Crystal record: In4AlAs3Sb2 (Imm2)

The starting structure is that of InAs (F-43m), with 2/5 of the As replaced by Sb and 1/5 of the In replaced by Al in one ordered arrangement.

Method
The geometry is from r2SCAN (our DFT code, 500 eV cutoff) under symmetry constraints. Values from the hybrid HSE06 (our DFT code) and PBEsol (our DFT code) follow a separate relaxation.

Computing times, on virtual CPUs of a shared Intel Xeon server
Method | k-points | One run
r2SCAN (our DFT code) | 6×6×6 | 2.6 min on 2 CPUs
r2SCAN (VASP) | 6×6×6 | not given
PBEsol (our DFT code) | 6×6×6 | 3.1 min on 1 CPU
r2SCAN+D4 (VASP) | 6×6×6 | not given
MS0 (VASP) | 6×6×6 | not given
HSE06 (our DFT code) | 6×6×6 | 2.6 min on 12 CPUs
r2SCAN50 (our DFT code) | 4×4×4 | 2.2 min on 8 CPUs
One run is the wall time to compute the 10-atom cell from scratch, at fixed geometry with those k-points, plus any analysis of its bands, orbitals and charges, which differs between methods. Semilocal runs correct the energies, forces and stresses of r2SCAN50 (our DFT code) for a coarse k-mesh, and a single run's time leaves them out.

Spin-orbit coupling is left out of the properties listed below, though the crystal holds Sb.

Structure
The crystal is orthorhombic (Imm2). Its primitive cell in extended XYZ format, in Å:
10
Lattice="0 -4.4011 0 -4.3823 0 0 2.1911 -2.2005 -15.4801" pbc="T T T"
Al -2.191 -4.401 -13.667
As 0 -4.401 -6.369
As -2.191 -2.201 -9.368
As 0 -4.401 -12.385
In -2.191 -4.401 -1.427
In 0 -2.201 -4.869
In -2.191 -4.401 -7.875
In 0 -2.201 -10.87
Sb -2.191 -2.201 -15.171
Sb -2.191 -2.201 -3.14

Properties
Property | Method and value
Band gap (eV) | r2SCAN gives 0.18, HSE06 gives 0.43, PBEsol gives 0.00
Formation energy (eV/atom) | r2SCAN gives −0.330, HSE06 gives −0.310, PBEsol gives −0.150
Volume per atom (Å³) | r2SCAN gives 29.86, HSE06 gives 29.81, PBEsol gives 29.51
Bulk modulus (GPa) | r2SCAN gives 54, PBEsol gives 52

The r2SCAN gap is so narrow that the bands may be crossed or inverted. r2SCAN50 typically makes a semiconductor's gap 2.2 eV too wide. The hybrid r2SCAN50 in our DFT code disagrees on the band gap, giving 2.66 eV.

Stability
At 0 K, PBEsol finds no imaginary vibration at the zone centre.